Relaxed structures: MgLa2GeO6

In MgLa2GeO6, one Ge atom in 4 was replaced by Li or Pt. All runs used one cell of 40 atoms, in which the atoms and the lattice relaxed.

Li substituting for Ge in MgLa2GeO6 (R-3), 1 in 4, spin-polarized, relaxed in HSE06:
{"group": "R-3", "cell": {"a": 11.142, "c": 13.104}, "sites": [["Ge", "9e", 0, 0.5, 0], ["La", "6c", 0, 0, 0.241], ["La", "18f", 0.0026, 0.4999, 0.2511], ["Li", "3a", 0, 0, 0], ["Mg", "3b", 0, 0, 0.5], ["Mg", "9d", 0, 0.5, 0.5], ["O", "18f", 0.0076, 0.2835, 0.2521], ["O", "18f", 0.0101, 0.789, 0.25], ["O", "18f", 0.0451, 0.8765, 0.9206], ["O", "18f", 0.0582, 0.1763, 0.4152]]}

Li substituting for Ge in MgLa2GeO6 (R-3), 1 in 4, spin-polarized, relaxed in PBEsol:
{"group": "R-3", "cell": {"a": 11.116, "c": 13.104}, "sites": [["Ge", "9e", 0, 0.5, 0], ["La", "6c", 0, 0, 0.2354], ["La", "18f", 0.0018, 0.4994, 0.7479], ["Li", "3a", 0, 0, 0], ["Mg", "3b", 0, 0, 0.5], ["Mg", "9d", 0, 0.5, 0.5], ["O", "18f", 0.0057, 0.2852, 0.254], ["O", "18f", 0.0104, 0.7893, 0.2492], ["O", "18f", 0.0463, 0.8779, 0.9173], ["O", "18f", 0.0572, 0.1766, 0.4159]]}

Li substituting for Ge in MgLa2GeO6 (R-3), 1 in 4, spin-polarized, relaxed in r2SCAN:
{"group": "R-3", "cell": {"a": 11.152, "c": 13.147}, "sites": [["Ge", "9e", 0, 0.5, 0], ["La", "6c", 0, 0, 0.2393], ["La", "18f", 0.001, 0.5002, 0.2516], ["Li", "3a", 0, 0, 0], ["Mg", "3b", 0, 0, 0.5], ["Mg", "9d", 0, 0.5, 0.5], ["O", "18f", 0.007, 0.2824, 0.2524], ["O", "18f", 0.0098, 0.787, 0.2503], ["O", "18f", 0.0469, 0.8781, 0.9187], ["O", "18f", 0.0591, 0.1762, 0.4152]]}

Li substituting for Ge in MgLa2GeO6 (R-3), 1 in 4, spin-polarized, relaxed in r2SCAN+rVV10:
{"group": "R-3", "cell": {"a": 11.112, "c": 13.099}, "sites": [["Ge", "9e", 0, 0.5, 0], ["La", "6c", 0, 0, 0.24], ["La", "18f", 0.0009, 0.5001, 0.2516], ["Li", "3a", 0, 0, 0], ["Mg", "3b", 0, 0, 0.5], ["Mg", "9d", 0, 0.5, 0.5], ["O", "18f", 0.0069, 0.2815, 0.2521], ["O", "18f", 0.0095, 0.7859, 0.2502], ["O", "18f", 0.0477, 0.8791, 0.9192], ["O", "18f", 0.0596, 0.1756, 0.415]]}

Pt substituting for Ge in MgLa2GeO6 (R-3), 1 in 4, relaxed in HSE06:
{"group": "R-3", "cell": {"a": 11.09, "c": 13.331}, "sites": [["Ge", "9e", 0, 0.5, 0], ["La", "6c", 0, 0, 0.2453], ["La", "18f", 0.0064, 0.502, 0.2502], ["Mg", "3b", 0, 0, 0.5], ["Mg", "9d", 0, 0.5, 0.5], ["O", "18f", 0.0028, 0.2828, 0.2582], ["O", "18f", 0.0125, 0.7884, 0.2484], ["O", "18f", 0.0413, 0.877, 0.9159], ["O", "18f", 0.0632, 0.1751, 0.4154], ["Pt", "3a", 0, 0, 0]]}

Pt substituting for Ge in MgLa2GeO6 (R-3), 1 in 4, relaxed in PBEsol:
{"group": "R-3", "cell": {"a": 11.083, "c": 13.281}, "sites": [["Ge", "9e", 0, 0.5, 0], ["La", "6c", 0, 0, 0.245], ["La", "18f", 0.0065, 0.5019, 0.2503], ["Mg", "3b", 0, 0, 0.5], ["Mg", "9d", 0, 0.5, 0.5], ["O", "18f", 0.0022, 0.2829, 0.2577], ["O", "18f", 0.0118, 0.7885, 0.2478], ["O", "18f", 0.0407, 0.8758, 0.9158], ["O", "18f", 0.0625, 0.1745, 0.4157], ["Pt", "3a", 0, 0, 0]]}

Pt substituting for Ge in MgLa2GeO6 (R-3), 1 in 4, relaxed in r2SCAN:
{"group": "R-3", "cell": {"a": 11.107, "c": 13.366}, "sites": [["Ge", "9e", 0, 0.5, 0], ["La", "6c", 0, 0, 0.246], ["La", "18f", 0.0062, 0.5018, 0.2504], ["Mg", "3b", 0, 0, 0.5], ["Mg", "9d", 0, 0.5, 0.5], ["O", "18f", 0.0026, 0.2813, 0.258], ["O", "18f", 0.0122, 0.7868, 0.2482], ["O", "18f", 0.0428, 0.8774, 0.9158], ["O", "18f", 0.0644, 0.1745, 0.4151], ["Pt", "3a", 0, 0, 0]]}

Pt substituting for Ge in MgLa2GeO6 (R-3), 1 in 4, relaxed in r2SCAN+rVV10:
{"group": "R-3", "cell": {"a": 11.072, "c": 13.32}, "sites": [["Ge", "9e", 0, 0.5, 0], ["La", "6c", 0, 0, 0.2461], ["La", "18f", 0.0062, 0.5018, 0.2504], ["Mg", "3b", 0, 0, 0.5], ["Mg", "9d", 0, 0.5, 0.5], ["O", "18f", 0.0024, 0.2804, 0.2579], ["O", "18f", 0.0121, 0.786, 0.248], ["O", "18f", 0.0436, 0.8779, 0.9158], ["O", "18f", 0.0651, 0.1742, 0.4151], ["Pt", "3a", 0, 0, 0]]}
